Relaxed structures: NaInS2

Biaxial strain was applied to NaInS2 in the (0001) plane. Positive strain is tensile. The atoms and the rest of the lattice relaxed, so that the only stress is the imposed one.

NaInS2 (R-3m), relaxed in PBE (GPAW):
{"group": "R-3m", "cell": {"a": 3.85, "c": 20.106}, "sites": [["In", "3a", 0, 0, 0], ["Na", "3b", 0, 0, 0.5], ["S", "6c", 0, 0, 0.2602]]}

NaInS2 (R-3m), -1.2% biaxial strain in the (0001) plane, relaxed in PBE (GPAW):
{"group": "R-3m", "cell": {"a": 3.804, "c": 20.26}, "sites": [["In", "3a", 0, 0, 0], ["Na", "3b", 0, 0, 0.5], ["S", "6c", 0, 0, 0.26]]}

NaInS2 (R-3m), +1.2% biaxial strain in the (0001) plane, relaxed in PBE (GPAW):
{"group": "R-3m", "cell": {"a": 3.896, "c": 19.95}, "sites": [["In", "3a", 0, 0, 0], ["Na", "3b", 0, 0, 0.5], ["S", "6c", 0, 0, 0.2604]]}

NaInS2 (R-3m), +2.4% biaxial strain in the (0001) plane, relaxed in PBE (GPAW):
{"group": "R-3m", "cell": {"a": 3.943, "c": 19.795}, "sites": [["In", "3a", 0, 0, 0], ["Na", "3b", 0, 0, 0.5], ["S", "6c", 0, 0, 0.2606]]}

NaInS2 (R-3m), +2.4% biaxial strain in the (0001) plane, other dimensions held, relaxed in PBE (GPAW):
{"group": "R-3m", "cell": {"a": 3.943, "c": 20.105}, "sites": [["In", "3a", 0, 0, 0], ["Na", "3b", 0, 0, 0.5], ["S", "6c", 0, 0, 0.2613]]}
